Trigonal LaRuSbO6 from first principles

The starting structure is a calculated one, made by putting other elements into a structure from the Materials Project or the Crystallography Open Database and relaxing it with the learned potential PET-OMat.

Structure relaxed by PBEsol in the program VASP. Relaxed separately: the hybrid PBE0 (VASP) and the machine-learned potential CHGNet 0.3.0.

Computing times, on virtual CPUs of a shared Intel Xeon server
Method | k-points | One run
PBEsol (VASP) | 8×8×7 | not given
r2SCAN (VASP) | 8×8×7 | not given
PBE0 (VASP) | 3×3×3 | not given
CHGNet 0.3.0 | n/a | under 1 s on 1 CPU
PBEsol+DMFT (w2dynamics) | 8×8×8 | 16 min on 8 CPUs
One run is the wall time to compute the 9-atom cell from scratch, at fixed geometry with those k-points, plus any analysis of its bands, orbitals and charges, which differs between methods. Semilocal runs correct the energies, forces and stresses of PBE0 (VASP) for a coarse k-mesh, and a single run's time leaves them out. DMFT's k-points and times are for primitive cells, which can have fewer atoms, and one run covers its bands and all the iterations of its loop.

Spin-orbit coupling is left out of the properties listed below, though the crystal holds Sb. PBE0 is a global hybrid on PBE. PBE0 typically makes a semiconductor's gap 0.5 eV too wide. Bulk LaRuSbO6 was computed with parallel spins. At its relaxed geometry under PBEsol, one antiparallel start ends about 90 meV per magnetic atom higher, and no other order was tried.

Band gap (eV): PBEsol gives 0.04, PBE0 gives 0.65
Formation energy (eV/atom): PBEsol gives −1.976
Spin moment per atom (μB): PBEsol gives 0.22, PBE0 gives 0.22
Volume per atom (Å³): PBEsol gives 13.72, PBE0 gives 13.75, CHGNet 0.3.0 gives 14.10
Bulk modulus (GPa): PBEsol gives 145, CHGNet 0.3.0 gives 122

The PBEsol gap is so narrow that the bands may be crossed or inverted. The hybrid HSE06 in the program VASP has no result, as it failed a test of convergence. Dynamical mean-field theory (PBEsol+DMFT in w2dynamics; U = 4.8 eV and J = 0.62 eV on Ru d; a static U of 8 eV on O p and 2 eV on Sb p; no 4f states) describes the paramagnet at 600 K. Such results depend on U and J, and a gap is typically 0.6 eV off. The paramagnet is an insulator, whose states are 74% Ru d just below the gap and 79% just above. It has a gap of about 0.4 eV and unscreened d moments of up to 1.7 μB.

At 0 K, PBEsol finds no imaginary vibration at the zone centre.

data_LaRuSbO6
_symmetry_space_group_name_H-M 'P312'
_symmetry_Int_Tables_number 149
_cell_length_a 5.274
_cell_length_b 5.274
_cell_length_c 5.127
_cell_angle_alpha 90
_cell_angle_beta 90
_cell_angle_gamma 120
loop_
_atom_site_label
_atom_site_fract_x
_atom_site_fract_y
_atom_site_fract_z
O1 0.0055 0.3673 0.2882
Ru1 0.3333 0.6667 0.5
Sb1 0.6667 0.3333 0.5
La1 0 0 0